Relaxed structures: BaIn2As2

The amount of Se in BaIn2As2 was varied, by putting it in place of one As atom (site 2 of 4) in cells of 40 and 20 atoms. In each cell the atoms and the lattice relaxed.

Se substituting for As (site 2 of 4) in BaIn2As2 (P2/m), 6.25% Se, relaxed in r2SCAN:
40
Lattice="0 -8.762 0 10.3522 0 -0.0061 -1.3418 4.381 13.3649" pbc="T T T"
As 2.382 -6.575 0.469
As 2.382 -2.187 0.469
In 3.978 0 0.623
In 3.995 -4.381 0.767
In 8.074 -6.581 2.231
In 8.074 -2.181 2.231
As 9.457 -4.381 3.163
As 9.451 0 3.167
As 4.06 -4.381 3.489
Se 4.146 0 3.455
In 5.76 -6.446 3.713
In 5.76 -2.316 3.713
Ba 1.516 -6.572 3.825
Ba 1.516 -2.19 3.825
In 8.554 -4.381 5.785
In 8.547 0 5.779
As 6.919 -6.57 6.191
As 6.919 -2.192 6.191
Ba 4.471 -4.381 6.696
Ba 4.489 0 6.685
As 2.058 -2.178 7.184
As 2.058 2.178 7.184
In 0.447 -4.381 7.6
In 0.433 0 7.603
Ba 7.46 -2.191 9.552
Ba 7.46 2.191 9.552
In 3.295 -2.186 9.661
In 3.295 2.186 9.661
As 4.914 -4.381 9.874
As 4.919 0 9.874
As -0.448 -4.381 10.205
As -0.45 0 10.214
In 0.958 -2.191 11.114
In 0.958 2.191 11.114
In 5.075 -4.381 12.565
In 5.02 0 12.579
As 6.642 -2.183 12.913
As 6.642 2.183 12.913
Ba -1.337 -4.381 13.355
Ba -1.331 0 13.362

Se substituting for As (site 2 of 4) in BaIn2As2 (P2/m), 6.25% Se, relaxed in PBEsol:
40
Lattice="0 -8.7034 0 10.1854 0 0.0341 -1.2685 4.3517 13.2043" pbc="T T T"
Ba 0.012 -4.352 0
As 2.32 -6.53 0.51
As 2.32 -2.173 0.51
In 3.91 0 0.64
In 3.924 -4.352 0.779
In 7.96 -6.536 2.218
In 7.96 -2.167 2.218
As 9.325 -4.352 3.154
As 9.319 0 3.157
Se 4.068 0 3.441
As 3.958 -4.352 3.483
In 5.662 -6.399 3.698
In 5.662 -2.304 3.698
Ba 1.483 -6.531 3.802
Ba 1.483 -2.172 3.802
In 8.42 0 5.749
In 8.423 -4.352 5.751
As 6.808 -6.528 6.164
As 6.808 -2.175 6.164
Ba 4.421 -4.352 6.635
Ba 4.435 0 6.621
As 2.066 -2.165 7.094
As 2.066 2.165 7.094
In 0.469 -4.352 7.513
In 0.458 0 7.52
Ba 7.403 -2.175 9.45
Ba 7.403 2.175 9.45
In 3.303 -2.172 9.551
In 3.303 2.172 9.551
As 4.916 -4.352 9.754
As 4.919 0 9.754
As -0.413 -4.352 10.101
As -0.411 0 10.113
In 0.985 -2.178 11.008
In 0.985 2.178 11.008
In 5.055 -4.352 12.428
In 4.999 0 12.443
As 6.614 -2.167 12.752
As 6.614 2.167 12.752
Ba -1.263 -4.352 13.198

Se substituting for As (site 2 of 4) in BaIn2As2 (P2/m), 6.25% Se, relaxed in HSE06:
40
Lattice="0 -8.7499 0 10.3483 0 -0.0204 -1.3597 4.3749 13.3519" pbc="T T T"
Ba 0.009 -4.375 0
As 2.378 -6.563 0.455
As 2.378 -2.187 0.455
In 3.967 0 0.604
In 3.987 -4.375 0.753
In 8.086 -6.573 2.225
In 8.086 -2.176 2.225
As 9.452 -4.375 3.161
As 9.452 0 3.161
Se 4.148 0 3.44
As 4.065 -4.375 3.474
In 5.77 -6.436 3.704
In 5.77 -2.314 3.704
Ba 1.536 -6.56 3.79
Ba 1.536 -2.19 3.79
In 8.54 -4.375 5.771
In 8.535 0 5.763
As 6.911 -6.563 6.179
As 6.911 -2.187 6.179
Ba 4.464 -4.375 6.684
Ba 4.476 0 6.673
As 2.044 -2.179 7.166
As 2.044 2.179 7.166
In 0.437 -4.375 7.593
In 0.426 0 7.593
In 3.269 -2.185 9.641
Ba 7.42 -2.187 9.556
In 3.269 2.185 9.641
Ba 7.42 2.187 9.556
As 4.887 -4.375 9.864
As 4.887 0 9.861
As -0.474 -4.375 10.188
As -0.473 0 10.194
In 0.929 -2.187 11.091
In 0.929 2.187 11.091
In 5.061 -4.375 12.555
In 5.004 0 12.565
As 6.622 -2.178 12.897
As 6.622 2.178 12.897
Ba -1.356 -4.375 13.345

Se substituting for As (site 2 of 4) in BaIn2As2 (P2/m), 12.5% Se, relaxed in r2SCAN:
20
Lattice="0 -4.4499 0 -10.2777 0 0.0284 1.3616 0 -13.3467" pbc="T T T"
As -6.542 -2.225 -12.831
In -4.978 0 -12.722
In -0.876 -2.225 -11.136
As 0.419 0 -10.162
Se -4.861 0 -9.85
In -3.194 -2.225 -9.637
Ba -7.463 -2.225 -9.492
In -0.484 0 -7.54
As -2.09 -2.225 -7.153
Ba -4.505 0 -6.619
As -6.904 -2.225 -6.143
In -8.492 0 -5.718
Ba -1.508 -2.225 -3.812
In -5.638 -2.225 -3.674
As -4.05 0 -3.467
As -9.365 0 -3.107
In -7.979 -2.225 -2.22
In -3.883 0 -0.779
As -2.329 -2.225 -0.461
Ba -10.26 0 0.027

Se substituting for As (site 2 of 4) in BaIn2As2 (P2/m), 12.5% Se, relaxed in PBEsol:
20
Lattice="0 -4.4172 0 -10.1017 0 -0.0021 1.2992 0 -13.1893" pbc="T T T"
As -6.49 -2.209 -12.656
In -4.931 0 -12.579
In -0.904 -2.209 -11.041
As 0.38 0 -10.058
Se -4.849 0 -9.742
In -3.201 -2.209 -9.535
Ba -7.403 -2.209 -9.376
In -0.509 0 -7.45
As -2.101 -2.209 -7.062
Ba -4.455 0 -6.562
As -6.792 -2.209 -6.1
In -8.357 0 -5.668
Ba -1.455 -2.209 -3.798
In -5.52 -2.209 -3.654
As -3.941 0 -3.467
As -9.213 0 -3.076
In -7.839 -2.209 -2.189
In -3.806 0 -0.796
As -2.259 -2.209 -0.509
Ba -10.079 0 -0.001

Se substituting for As (site 2 of 4) in BaIn2As2 (P2/m), 12.5% Se, relaxed in HSE06:
20
Lattice="0 -4.4278 0 -10.3249 0 -0.0037 1.3262 0 -13.3196" pbc="T T T"
Ba -8.985 0 -13.319
As -6.617 -2.214 -12.848
In -5.039 0 -12.706
In -0.944 -2.214 -11.072
As 0.423 0 -10.143
Se -4.96 0 -9.866
In -3.307 -2.214 -9.623
Ba -7.515 -2.214 -9.484
In -0.473 0 -7.534
As -2.093 -2.214 -7.148
Ba -4.519 0 -6.65
As -6.916 -2.214 -6.154
In -8.525 0 -5.758
Ba -1.546 -2.214 -3.786
In -5.685 -2.214 -3.689
As -4.079 0 -3.474
As -9.427 0 -3.154
In -8.04 -2.214 -2.257
In -3.9 0 -0.786
As -2.341 -2.214 -0.444
